Relaxed structures: Ba2SrWO6

Films of Ba2SrWO6 with (010) faces were cut to different thicknesses. Each has the bulk's composition, and bare surfaces. The in-plane lattice was held at the bulk's, and all atoms relaxed.

Ba2SrWO6 (C2/m), relaxed in r2SCAN+D3(BJ)-ATM:
{"group": "C2/m", "cell": {"a": 10.42, "b": 6.019, "c": 6.127, "beta": 125.06}, "sites": [["Ba", "4i", 0.2478, 0, 0.7412], ["O", "4i", 0.2188, 0.5, 0.7917], ["O", "8j", 0.0405, 0.2744, 0.3231], ["Sr", "2a", 0, 0, 0], ["W", "2d", 0, 0.5, 0.5]]}

The (010) surface of Ba2SrWO6 (C2/m), 6.0 Å film, relaxed in HSE06:
20
Lattice="8.5461 0.018 0 -0.1257 6.1201 0 0 0 18.7101" pbc="T T F"
O 8.314 1.642 6.895
O 0.106 4.496 6.895
Sr 4.21 3.069 7.62
W -0.063 3.06 7.965
Ba 1.879 0.042 8.106
O 1.857 2.79 8.084
O 6.563 3.348 8.084
Ba 6.542 6.096 8.106
O 4.441 1.336 9.125
O 3.979 4.802 9.125
O 8.315 1.751 9.585
O 0.105 4.387 9.585
O 2.353 0.279 10.626
Ba 2.331 3.027 10.604
Ba 6.089 3.111 10.604
O 6.068 5.86 10.626
W 4.273 0.009 10.745
Sr 0 0 11.09
O 4.442 1.445 11.815
O 3.978 4.693 11.815

The (010) surface of Ba2SrWO6 (C2/m), 6.0 Å film, relaxed in PBEsol:
20
Lattice="8.4964 0 0 -0.1379 6.103 0 0 0 18.7101" pbc="T T F"
O 8.256 1.599 6.907
O 0.102 4.504 6.907
Sr 4.179 3.051 7.605
W -0.069 3.051 7.978
Ba 1.861 0.043 8.118
O 1.856 2.771 8.091
O 6.503 3.332 8.091
Ba 6.498 6.06 8.118
O 4.419 1.325 9.11
O 3.94 4.778 9.11
O 8.257 1.726 9.6
O 0.102 4.377 9.6
O 2.323 0.281 10.619
Ba 2.319 3.008 10.592
Ba 6.04 3.094 10.592
O 6.035 5.822 10.619
W 4.248 0 10.732
Sr 0 0 11.105
O 4.419 1.452 11.803
O 3.939 4.651 11.803

The (010) surface of Ba2SrWO6 (C2/m), 6.0 Å film, relaxed in r2SCAN:
20
Lattice="8.5556 0.0159 0 -0.1274 6.1363 0 0 0 18.7101" pbc="T T F"
O 8.348 1.634 6.887
O 0.08 4.519 6.887
Sr 4.214 3.076 7.599
W -0.064 3.068 7.958
Ba 1.877 0.043 8.104
O 1.866 2.832 8.074
O 6.562 3.32 8.074
Ba 6.551 6.109 8.104
O 4.419 1.342 9.126
O 4.009 4.81 9.126
O 8.35 1.75 9.585
O 0.078 4.403 9.585
O 2.348 0.244 10.636
Ba 2.337 3.033 10.606
Ba 6.091 3.119 10.606
O 6.08 5.908 10.636
W 4.278 0.008 10.752
Sr 0 0 11.111
O 4.422 1.458 11.823
O 4.006 4.694 11.823

The (010) surface of Ba2SrWO6 (C2/m), 6.0 Å film, relaxed in r2SCAN+D3(BJ)-ATM:
20
Lattice="8.5316 0.0202 0 -0.1239 6.1254 0 0 0 18.7101" pbc="T T F"
O 8.327 1.632 6.885
O 0.081 4.513 6.885
Sr 4.204 3.073 7.597
W -0.062 3.063 7.957
Ba 1.873 0.043 8.104
O 1.865 2.829 8.075
O 6.542 3.317 8.075
Ba 6.534 6.102 8.104
O 4.406 1.344 9.128
O 4.001 4.802 9.128
O 8.329 1.749 9.582
O 0.079 4.396 9.582
O 2.338 0.244 10.636
Ba 2.33 3.029 10.606
Ba 6.077 3.116 10.606
O 6.069 5.901 10.636
W 4.266 0.01 10.753
Sr 0 0 11.113
O 4.408 1.461 11.825
O 3.999 4.685 11.825

The (010) surface of Ba2SrWO6 (C2/m), 9.0 Å film, relaxed in HSE06:
30
Lattice="8.5461 0.018 0 -0.1257 6.1201 0 0 0 21.7041" pbc="T T F"
O 8.258 1.645 6.604
O 0.162 4.493 6.604
W -0.063 3.06 7.671
O 1.843 2.731 7.921
O 6.577 3.407 7.921
Ba 1.795 0.055 7.977
Sr 4.21 3.069 7.991
Ba 6.625 6.083 7.977
O 8.294 1.703 9.226
O 0.126 4.435 9.226
O 4.61 1.31 9.46
O 3.811 4.828 9.46
Sr 0 0 10.852
W 4.273 0.009 10.852
O 2.415 0.454 10.852
Ba 6.58 3.015 10.852
Ba 1.841 3.123 10.852
O 6.005 5.684 10.852
O 4.61 1.31 12.244
O 3.811 4.828 12.244
O 8.294 1.703 12.478
O 0.126 4.435 12.478
Ba 1.795 0.055 13.727
Sr 4.21 3.069 13.713
Ba 6.625 6.083 13.727
O 1.843 2.731 13.783
O 6.577 3.407 13.783
W -0.063 3.06 14.033
O 8.258 1.645 15.101
O 0.162 4.493 15.101

The (010) surface of Ba2SrWO6 (C2/m), 9.0 Å film, relaxed in PBEsol:
30
Lattice="8.4964 0 0 -0.1379 6.103 0 0 0 21.7041" pbc="T T F"
O 8.188 1.601 6.624
O 0.17 4.502 6.624
W -0.069 3.051 7.688
Ba 1.787 0.051 8.008
O 1.835 2.703 7.952
Sr 4.179 3.051 7.993
O 6.524 3.4 7.952
Ba 6.572 6.052 8.008
O 8.229 1.682 9.249
O 0.129 4.421 9.249
O 4.603 1.302 9.454
O 3.755 4.801 9.454
Sr 0 0 10.852
W 4.248 0 10.852
O 2.387 0.47 10.852
Ba 6.533 2.99 10.852
Ba 1.825 3.113 10.852
O 5.971 5.633 10.852
O 4.603 1.302 12.25
O 3.755 4.801 12.25
O 8.229 1.682 12.455
O 0.129 4.421 12.455
Ba 1.787 0.051 13.696
Sr 4.179 3.051 13.711
Ba 6.572 6.052 13.696
O 1.835 2.703 13.752
O 6.524 3.4 13.752
W -0.069 3.051 14.016
O 8.188 1.601 15.08
O 0.17 4.502 15.08

The (010) surface of Ba2SrWO6 (C2/m), 9.0 Å film, relaxed in r2SCAN:
30
Lattice="8.5556 0.0159 0 -0.1274 6.1363 0 0 0 21.7041" pbc="T T F"
O 8.283 1.636 6.598
O 0.145 4.516 6.598
W -0.064 3.068 7.665
O 1.849 2.757 7.923
O 6.579 3.395 7.923
Ba 1.804 0.054 7.98
Sr 4.214 3.076 7.963
Ba 6.624 6.099 7.98
O 8.312 1.707 9.228
O 0.116 4.445 9.228
O 4.593 1.319 9.453
O 3.835 4.833 9.453
Sr 0 0 10.852
W 4.278 0.008 10.852
O 2.407 0.429 10.852
Ba 6.574 3.028 10.852
Ba 1.854 3.124 10.852
O 6.021 5.724 10.852
O 4.593 1.319 12.251
O 3.835 4.833 12.251
O 8.312 1.707 12.476
O 0.116 4.445 12.476
Ba 1.804 0.054 13.724
Sr 4.214 3.076 13.741
Ba 6.624 6.099 13.724
O 1.849 2.757 13.781
O 6.579 3.395 13.781
W -0.064 3.068 14.039
O 8.283 1.636 15.106
O 0.145 4.516 15.106

The (010) surface of Ba2SrWO6 (C2/m), 9.0 Å film, relaxed in r2SCAN+D3(BJ)-ATM:
30
Lattice="8.5316 0.0202 0 -0.1239 6.1254 0 0 0 21.7041" pbc="T T F"
O 8.259 1.635 6.602
O 0.148 4.511 6.602
W -0.062 3.063 7.67
O 1.849 2.75 7.928
O 6.559 3.395 7.928
Ba 1.803 0.053 7.986
Sr 4.204 3.073 7.959
Ba 6.604 6.093 7.986
O 8.288 1.709 9.231
O 0.119 4.436 9.231
O 4.58 1.322 9.454
O 3.828 4.824 9.454
Sr 0 0 10.852
W 4.266 0.01 10.852
O 2.397 0.43 10.852
Ba 6.552 3.028 10.852
Ba 1.856 3.118 10.852
O 6.011 5.716 10.852
O 4.58 1.322 12.25
O 3.828 4.824 12.25
O 8.288 1.709 12.473
O 0.119 4.436 12.473
Ba 1.803 0.053 13.718
Sr 4.204 3.073 13.745
Ba 6.604 6.093 13.718
O 1.849 2.75 13.776
O 6.559 3.395 13.776
W -0.062 3.063 14.034
O 8.259 1.635 15.103
O 0.148 4.511 15.103

The (010) surface of Ba2SrWO6 (C2/m), 12.0 Å film, relaxed in HSE06:
40
Lattice="8.5461 0.018 0 -0.1257 6.1201 0 0 0 24.6982" pbc="T T F"
O 8.284 1.651 6.697
O 0.137 4.487 6.697
W -0.063 3.06 7.767
Sr 4.21 3.069 7.761
O 1.843 2.762 8.001
O 6.577 3.376 8.001
Ba 1.803 0.062 8.051
Ba 6.617 6.077 8.051
O 4.572 1.296 9.212
O 3.849 4.842 9.212
O 8.311 1.71 9.362
O 0.109 4.428 9.362
W 4.273 0.009 10.677
O 2.4 0.435 10.67
Ba 6.458 3.018 10.682
Ba 1.962 3.12 10.682
O 6.02 5.703 10.67
Sr 0 0 11.075
O 4.602 1.359 11.949
O 3.819 4.779 11.949
O 8.155 1.728 12.749
O 0.266 4.41 12.749
Sr 4.21 3.069 13.623
Ba 6.298 0.069 14.016
O 1.81 2.634 14.028
W -0.063 3.06 14.021
O 6.61 3.504 14.028
Ba 2.122 6.07 14.016
O 4.445 1.377 15.337
O 3.975 4.761 15.337
O 8.185 1.791 15.486
O 0.236 4.347 15.486
Ba 2.407 3.007 16.647
Ba 6.014 3.131 16.647
O 2.367 0.307 16.697
O 6.053 5.831 16.697
Sr 0 0 16.937
W 4.273 0.009 16.931
O 4.473 1.436 18.002
O 3.948 4.702 18.002

The (010) surface of Ba2SrWO6 (C2/m), 12.0 Å film, relaxed in PBEsol:
40
Lattice="8.4964 0 0 -0.1379 6.103 0 0 0 24.6982" pbc="T T F"
O 8.221 1.608 6.728
O 0.138 4.495 6.728
W -0.069 3.051 7.799
Sr 4.179 3.051 7.775
O 1.837 2.738 8.042
O 6.521 3.365 8.042
Ba 1.789 0.063 8.086
Ba 6.57 6.04 8.086
O 4.564 1.288 9.219
O 3.795 4.815 9.219
O 8.249 1.684 9.396
O 0.11 4.419 9.396
W 4.248 0 10.687
O 2.374 0.459 10.682
Ba 6.417 2.99 10.703
Ba 1.942 3.113 10.703
O 5.985 5.644 10.682
Sr 0 0 11.091
O 4.607 1.348 11.966
O 3.751 4.754 11.966
O 8.068 1.703 12.732
O 0.29 4.4 12.732
Sr 4.179 3.051 13.607
Ba 6.259 0.062 13.995
O 1.806 2.593 14.016
W -0.069 3.051 14.012
O 6.553 3.51 14.016
Ba 2.1 6.041 13.995
O 4.427 1.367 15.303
O 3.932 4.736 15.303
O 8.112 1.763 15.479
O 0.247 4.34 15.479
Ba 2.39 2.988 16.612
Ba 5.968 3.115 16.612
O 2.342 0.314 16.657
O 6.017 5.789 16.657
Sr 0 0 16.924
W 4.248 0 16.899
O 4.455 1.443 17.97
O 3.904 4.66 17.97

The (010) surface of Ba2SrWO6 (C2/m), 12.0 Å film, relaxed in r2SCAN:
40
Lattice="8.5556 0.0159 0 -0.1274 6.1363 0 0 0 24.6982" pbc="T T F"
O 8.308 1.643 6.69
O 0.12 4.509 6.69
Sr 4.214 3.076 7.746
W -0.064 3.068 7.763
Ba 1.808 0.062 8.047
O 1.85 2.786 8
O 6.579 3.366 8
Ba 6.621 6.09 8.047
O 4.559 1.303 9.213
O 3.87 4.849 9.213
O 8.328 1.713 9.362
O 0.1 4.439 9.362
W 4.278 0.008 10.681
O 2.394 0.419 10.684
Ba 6.462 3.031 10.703
Ba 1.966 3.121 10.703
O 6.034 5.733 10.684
Sr 0 0 11.07
O 4.597 1.365 11.961
O 3.831 4.787 11.961
O 8.173 1.727 12.737
O 0.255 4.425 12.737
Sr 4.214 3.076 13.628
Ba 6.307 0.061 13.996
O 1.82 2.657 14.014
W -0.064 3.068 14.017
O 6.609 3.495 14.014
Ba 2.121 6.091 13.996
O 4.442 1.379 15.337
O 3.987 4.773 15.337
O 8.211 1.789 15.485
O 0.217 4.363 15.485
O 2.365 0.29 16.698
Ba 2.407 3.014 16.651
Ba 6.022 3.138 16.651
O 6.064 5.862 16.698
W 4.278 0.008 16.935
Sr 0 0 16.952
O 4.461 1.448 18.008
O 3.967 4.704 18.008

The (010) surface of Ba2SrWO6 (C2/m), 12.0 Å film, relaxed in r2SCAN+D3(BJ)-ATM:
40
Lattice="8.5316 0.0202 0 -0.1239 6.1254 0 0 0 24.6982" pbc="T T F"
O 8.286 1.642 6.699
O 0.122 4.503 6.699
Sr 4.204 3.073 7.749
W -0.062 3.063 7.774
O 1.849 2.779 8.012
O 6.558 3.366 8.012
Ba 1.805 0.062 8.054
Ba 6.602 6.084 8.054
O 4.546 1.305 9.221
O 3.862 4.841 9.221
O 8.304 1.714 9.369
O 0.104 4.432 9.369
W 4.266 0.01 10.686
O 2.384 0.423 10.693
Ba 6.444 3.031 10.714
Ba 1.963 3.115 10.714
O 6.023 5.723 10.693
Sr 0 0 11.072
O 4.586 1.366 11.967
O 3.822 4.779 11.967
O 8.149 1.727 12.731
O 0.258 4.419 12.731
Sr 4.204 3.073 13.626
Ba 6.291 0.062 13.984
O 1.819 2.65 14.005
W -0.062 3.063 14.013
O 6.588 3.495 14.005
Ba 2.117 6.084 13.984
O 4.432 1.379 15.329
O 3.976 4.766 15.329
O 8.189 1.788 15.478
O 0.218 4.357 15.478
Ba 2.399 3.011 16.644
Ba 6.009 3.135 16.644
O 2.355 0.294 16.687
O 6.053 5.852 16.687
Sr 0 0 16.949
W 4.266 0.01 16.925
O 4.45 1.451 17.999
O 3.958 4.695 17.999
